Zr3W3Al2C4 (P3m1)

The starting structure is that of Ta3AlC2 (P6_3/mmc), with Ta replaced by equal parts of Zr and W in one ordered arrangement.

Method
Quantum ESPRESSO relaxed the cell in PBEsol, with GBRV 1.5 ultrasoft PBEsol pseudopotentials, cutoffs of 50 Ry for the orbitals and 400 Ry for the density, and Gaussian smearing of 0.1 eV. A copy was also relaxed with the machine-learned potential PET-OMat-S.

Computing times, on virtual CPUs of a shared server
Method | k-points | One run
PBEsol (Quantum ESPRESSO) | 11×11×2 | 2.7 min on 8 CPUs
SCAN (VASP) | 11×11×2 | not given
PET-OMat-S | n/a | under 1 s on 1 CPU
One run is the wall time to compute the 12-atom cell from scratch, at fixed geometry with those k-points, plus any analysis of its bands, orbitals and charges, which differs between methods.

The density of states is a broadened average over interpolated bands, and can be 20% or more from the value at the Fermi level itself. The formation energy's elemental references include diamond-cubic C.

Structure
The crystal is trigonal, P3m1 (No. 156), with a = 3.126 Å, c = 19.100 Å. Its sites are C 1c (2/3, 1/3, 0.4330), 1c (2/3, 1/3, 0.0700), 1b (1/3, 2/3, 0.5824), 1b (1/3, 2/3, 0.9207); Al 1a (0, 0, 0.2421), 1a (0, 0, 0.7505); Zr 1b (1/3, 2/3, 0.3670), 1a (0, 0, 0.5078), 1a (0, 0, 0.9958); W 1b (1/3, 2/3, 0.1298), 1c (2/3, 1/3, 0.6402), 1c (2/3, 1/3, 0.8607).

Properties
Property | Method and value
Formation energy (eV/atom) | PBEsol gives −0.473, PET-OMat-S gives −0.452
Volume per atom (Å³) | PBEsol gives 13.47, PET-OMat-S gives 13.86
Bulk modulus (GPa) | PET-OMat-S gives 183
Density of states within 0.4 eV of E_F (states/eV per atom) | PBEsol gives 0.42

It has no band gap in PBEsol, and the states at the Fermi level are mainly W d.

Stability
At 0 K, PET-OMat-S finds no imaginary vibration in a supercell of 48 atoms.